Relaxed structures: Ge2BiSbTe5

In Ge2BiSbTe5 at 3 GPa, every Sb atom was replaced by Ga or In. Each began in the structure of Ge2BiSbTe5, and the atoms and the lattice relaxed at 3 GPa within its symmetry.

Ge2BiGaTe5 (R3m), at 3 GPa, relaxed in rev-vdW-DF2 (VASP):
{"group": "R3m", "cell": {"a": 4.096, "c": 50.945}, "sites": [["Bi", "3a", 0, 0, 0.9026], ["Ga", "3a", 0, 0, 0.313], ["Ge", "3a", 0, 0, 0.0894], ["Ge", "3a", 0, 0, 0.4927], ["Te", "3a", 0, 0, 0.0068], ["Te", "3a", 0, 0, 0.1968], ["Te", "3a", 0, 0, 0.3938], ["Te", "3a", 0, 0, 0.6092], ["Te", "3a", 0, 0, 0.7958]]}

Ge2BiInTe5 (R3m), at 3 GPa, relaxed in rev-vdW-DF2 (VASP):
{"group": "R3m", "cell": {"a": 4.164, "c": 51.285}, "sites": [["Bi", "3a", 0, 0, 0.9004], ["Ge", "3a", 0, 0, 0.0903], ["Ge", "3a", 0, 0, 0.492], ["In", "3a", 0, 0, 0.3124], ["Te", "3a", 0, 0, 0.0095], ["Te", "3a", 0, 0, 0.1964], ["Te", "3a", 0, 0, 0.3956], ["Te", "3a", 0, 0, 0.6069], ["Te", "3a", 0, 0, 0.7964]]}
